Relaxed structures: LaAg2GeSb

In LaAg2GeSb, every Ag atom was replaced by Co, Ni, Zn or Pt. Each began in the structure of LaAg2GeSb, and the atoms and the lattice relaxed within its symmetry.

LaCo2GeSb (P4/nmm), spin-polarized, relaxed in PBEsol (VASP):
{"group": "P4/nmm", "origin": 2, "cell": {"a": 4.246, "c": 9.888}, "sites": [["Co", "2a", 0.25, 0.75, 0], ["Co", "2c", 0.25, 0.25, 0.3886], ["Ge", "2b", 0.25, 0.75, 0.5], ["La", "2c", 0.25, 0.25, 0.7365], ["Sb", "2c", 0.25, 0.25, 0.135]]}

LaZn2GeSb (P4/nmm), relaxed in PBEsol (VASP):
{"group": "P4/nmm", "origin": 2, "cell": {"a": 4.747, "c": 9.633}, "sites": [["Ge", "2b", 0.25, 0.75, 0.5], ["La", "2c", 0.25, 0.25, 0.7352], ["Sb", "2c", 0.25, 0.25, 0.1306], ["Zn", "2a", 0.25, 0.75, 0], ["Zn", "2c", 0.25, 0.25, 0.4005]]}

LaPt2GeSb (P4/nmm), unstable to distortion according to a learned potential, relaxed in PBEsol (VASP):
{"group": "P4/nmm", "origin": 2, "cell": {"a": 4.494, "c": 10.201}, "sites": [["Ge", "2b", 0.25, 0.75, 0.5], ["La", "2c", 0.25, 0.25, 0.7407], ["Pt", "2a", 0.25, 0.75, 0], ["Pt", "2c", 0.25, 0.25, 0.3925], ["Sb", "2c", 0.25, 0.25, 0.1381]]}

LaCo2GeSb (P4/nmm), held on the lattice of LaAg2GeSb, spin-polarized, relaxed in r2SCAN (VASP):
{"group": "P4/nmm", "origin": 2, "cell": {"a": 4.52, "c": 11.412}, "sites": [["Co", "2a", 0.25, 0.75, 0], ["Co", "2c", 0.25, 0.25, 0.3906], ["Ge", "2b", 0.25, 0.75, 0.5], ["La", "2c", 0.25, 0.25, 0.7193], ["Sb", "2c", 0.25, 0.25, 0.1438]]}

LaCo2GeSb (P4/nmm), held on the lattice of LaAg2GeSb, spin-polarized, relaxed in PBEsol (VASP):
{"group": "P4/nmm", "origin": 2, "cell": {"a": 4.468, "c": 11.23}, "sites": [["Co", "2a", 0.25, 0.75, 0], ["Co", "2c", 0.25, 0.25, 0.3994], ["Ge", "2b", 0.25, 0.75, 0.5], ["La", "2c", 0.25, 0.25, 0.7176], ["Sb", "2c", 0.25, 0.25, 0.1229]]}
